Relaxed structures: TiTaCr

In TiTaCr, every Ta atom was replaced by V, Zr or Hf. Each began in the structure of TiTaCr, and the atoms and the lattice relaxed within its symmetry.

TiTaCr (Imma), relaxed in PBEsol:
{"group": "Imma", "cell": {"a": 4.831, "b": 5.232, "c": 7.069}, "sites": [["Cr", "4d", 0.25, 0.25, 0.75], ["Ta", "4e", 0, 0.25, 0.3769], ["Ti", "4a", 0, 0, 0]]}

TiTaCr (Imma), relaxed in HSE06:
{"group": "Imma", "cell": {"a": 4.816, "b": 5.386, "c": 7.019}, "sites": [["Cr", "4d", 0.25, 0.25, 0.75], ["Ta", "4e", 0, 0.25, 0.3772], ["Ti", "4a", 0, 0, 0]]}

TiTaCr (Imma), relaxed in HSEsol:
{"group": "Imma", "cell": {"a": 4.777, "b": 5.329, "c": 6.978}, "sites": [["Cr", "4d", 0.25, 0.25, 0.75], ["Ta", "4e", 0, 0.25, 0.3772], ["Ti", "4a", 0, 0, 0]]}

TiVCr (Imma), relaxed in r2SCAN:
{"group": "Imma", "cell": {"a": 4.655, "b": 5.26, "c": 6.867}, "sites": [["Cr", "4d", 0.25, 0.25, 0.75], ["Ti", "4a", 0, 0, 0], ["V", "4e", 0, 0.25, 0.3745]]}

TiVCr (Imma), relaxed in PBEsol:
{"group": "Imma", "cell": {"a": 4.641, "b": 5.175, "c": 6.842}, "sites": [["Cr", "4d", 0.25, 0.25, 0.75], ["Ti", "4a", 0, 0, 0], ["V", "4e", 0, 0.25, 0.3752]]}

TiVCr (Imma), relaxed in HSEsol:
{"group": "Imma", "cell": {"a": 4.547, "b": 5.276, "c": 6.734}, "sites": [["Cr", "4d", 0.25, 0.25, 0.75], ["Ti", "4a", 0, 0, 0], ["V", "4e", 0, 0.25, 0.3717]]}

TiZrCr (Imma), relaxed in PBEsol:
{"group": "Imma", "cell": {"a": 4.888, "b": 5.584, "c": 7.166}, "sites": [["Cr", "4d", 0.25, 0.25, 0.75], ["Ti", "4a", 0, 0, 0], ["Zr", "4e", 0, 0.25, 0.3808]]}

TiZrCr (Imma), relaxed in HSEsol:
{"group": "Imma", "cell": {"a": 4.848, "b": 5.732, "c": 7.03}, "sites": [["Cr", "4d", 0.25, 0.25, 0.75], ["Ti", "4a", 0, 0, 0], ["Zr", "4e", 0, 0.25, 0.3837]]}

TiHfCr (Imma), relaxed in PBEsol:
{"group": "Imma", "cell": {"a": 4.904, "b": 5.53, "c": 7.1}, "sites": [["Cr", "4d", 0.25, 0.25, 0.75], ["Hf", "4e", 0, 0.25, 0.381], ["Ti", "4a", 0, 0, 0]]}

TiHfCr (Imma), relaxed in HSE06:
{"group": "Imma", "cell": {"a": 4.98, "b": 5.776, "c": 6.935}, "sites": [["Cr", "4d", 0.25, 0.25, 0.75], ["Hf", "4e", 0, 0.25, 0.3854], ["Ti", "4a", 0, 0, 0]]}

TiHfCr (Imma), relaxed in HSEsol:
{"group": "Imma", "cell": {"a": 4.897, "b": 5.702, "c": 6.923}, "sites": [["Cr", "4d", 0.25, 0.25, 0.75], ["Hf", "4e", 0, 0.25, 0.3846], ["Ti", "4a", 0, 0, 0]]}

TiVCr (Imma), held on the lattice of TiTaCr, relaxed in r2SCAN:
{"group": "Imma", "cell": {"a": 4.855, "b": 5.308, "c": 7.097}, "sites": [["Cr", "4d", 0.25, 0.25, 0.75], ["Ti", "4a", 0, 0, 0], ["V", "4e", 0, 0.25, 0.3757]]}

TiVCr (Imma), held on the lattice of TiTaCr, relaxed in PBEsol:
{"group": "Imma", "cell": {"a": 4.831, "b": 5.232, "c": 7.069}, "sites": [["Cr", "4d", 0.25, 0.25, 0.75], ["Ti", "4a", 0, 0, 0], ["V", "4e", 0, 0.25, 0.3764]]}

TiVCr (Imma), held on the lattice of TiTaCr, relaxed in HSEsol:
{"group": "Imma", "cell": {"a": 4.777, "b": 5.329, "c": 6.979}, "sites": [["Cr", "4d", 0.25, 0.25, 0.75], ["Ti", "4a", 0, 0, 0], ["V", "4e", 0, 0.25, 0.373]]}
